Relaxed structures: InGaTe2

In a sheet of InGaTe2, one Ga atom in 9 was replaced by Zn, Ge or Hg. All runs used one cell of 36 atoms, in which the atoms and the in-plane lattice relaxed.

Zn substituting for Ga in a sheet of InGaTe2, 1 in 9, spin-polarized, relaxed in PBEsol:
36
Lattice="12.55 0 0 -6.275 10.8686 0 0 0 18.5174" pbc="T T F"
Te 6.275 1.194 6.591
Te 4.187 4.832 6.615
Te 8.363 4.832 6.615
Te 6.275 8.45 6.615
Te -2.08 8.46 6.591
Te 2.08 8.46 6.591
Te 2.072 1.219 6.735
Te 10.478 1.219 6.735
Te 0 4.807 6.735
In 4.223 2.425 8.065
In 8.327 2.425 8.065
In 6.275 6.038 8.057
In -2.119 6.068 8.065
In 2.119 6.068 8.065
In -4.172 9.622 8.065
In 4.172 9.622 8.065
In 0 9.661 8.059
In 0 2.415 8.246
Ga 4.213 2.413 10.667
Ga 8.337 2.413 10.667
Ga 6.275 6.038 10.659
Ga -2.104 6.065 10.667
Ga 2.104 6.065 10.667
Ga -4.166 9.637 10.667
Ga 4.166 9.637 10.667
Ga 0 9.661 10.666
Zn 0 2.415 10.882
Te 2.137 1.181 11.812
Te 10.413 1.181 11.812
Te 0 4.883 11.812
Te 6.275 1.2 11.898
Te 4.187 4.832 11.874
Te 8.363 4.832 11.874
Te 6.275 8.449 11.874
Te -2.085 8.457 11.898
Te 2.085 8.457 11.898

Ge substituting for Ga in a sheet of InGaTe2, 1 in 9, spin-polarized, relaxed in PBEsol:
36
Lattice="12.5404 0 0 -6.2702 10.8603 0 0 0 18.5174" pbc="T T F"
Te 2.087 1.208 6.647
Te 6.27 1.204 6.614
Te 10.453 1.208 6.647
Te 0 4.823 6.647
Te 4.182 4.828 6.622
Te 8.358 4.828 6.622
Te -2.088 8.448 6.614
Te 2.088 8.448 6.614
Te 6.27 8.445 6.622
In 0 2.413 8.109
In 4.19 2.416 8.064
In 8.35 2.416 8.064
In -2.098 6.041 8.064
In 2.098 6.041 8.064
In 6.27 6.034 8.069
In -4.178 9.644 8.064
In 4.178 9.644 8.064
In 0 9.654 8.062
Ga 4.206 2.417 10.664
Ga 8.335 2.417 10.664
Ga 6.27 6.034 10.674
Ga -2.106 6.054 10.664
Ga 2.106 6.054 10.664
Ga -4.17 9.63 10.664
Ga 4.17 9.63 10.664
Ga 0 9.654 10.666
Ge 0 2.413 10.824
Te 2.185 1.152 11.916
Te 6.27 1.202 11.897
Te 10.356 1.152 11.916
Te 4.18 4.827 11.893
Te 8.361 4.827 11.893
Te 0 4.936 11.916
Te -2.086 8.449 11.897
Te 2.086 8.449 11.897
Te 6.27 8.447 11.893

Hg substituting for Ga in a sheet of InGaTe2, 1 in 9, spin-polarized, relaxed in PBEsol:
36
Lattice="12.602 0 0 -6.301 10.9137 0 0 0 18.5174" pbc="T T F"
Te 6.301 1.202 6.615
Te 4.201 4.851 6.642
Te 8.401 4.851 6.642
Te -2.091 8.494 6.615
Te 2.091 8.494 6.615
Te 6.301 8.488 6.642
Te 2.138 1.191 6.673
Te 10.464 1.191 6.673
Te 0 4.894 6.673
In 0 2.425 8.003
In 4.236 2.432 8.081
In 8.366 2.432 8.081
In -2.124 6.09 8.081
In 2.124 6.09 8.081
In 6.301 6.063 8.072
In -4.189 9.667 8.081
In 0 9.701 8.069
In 4.189 9.667 8.081
Hg 0 2.425 10.729
Ga 4.231 2.404 10.684
Ga 8.371 2.404 10.684
Ga -2.097 6.1 10.684
Ga 2.097 6.1 10.684
Ga 6.301 6.063 10.673
Ga -4.167 9.685 10.684
Ga 0 9.701 10.677
Ga 4.167 9.685 10.684
Te 2.232 1.136 11.886
Te 10.37 1.136 11.886
Te 6.301 1.207 11.898
Te 4.196 4.848 11.863
Te 8.406 4.848 11.863
Te 0 5.003 11.886
Te -2.095 8.491 11.898
Te 2.095 8.491 11.898
Te 6.301 8.494 11.863
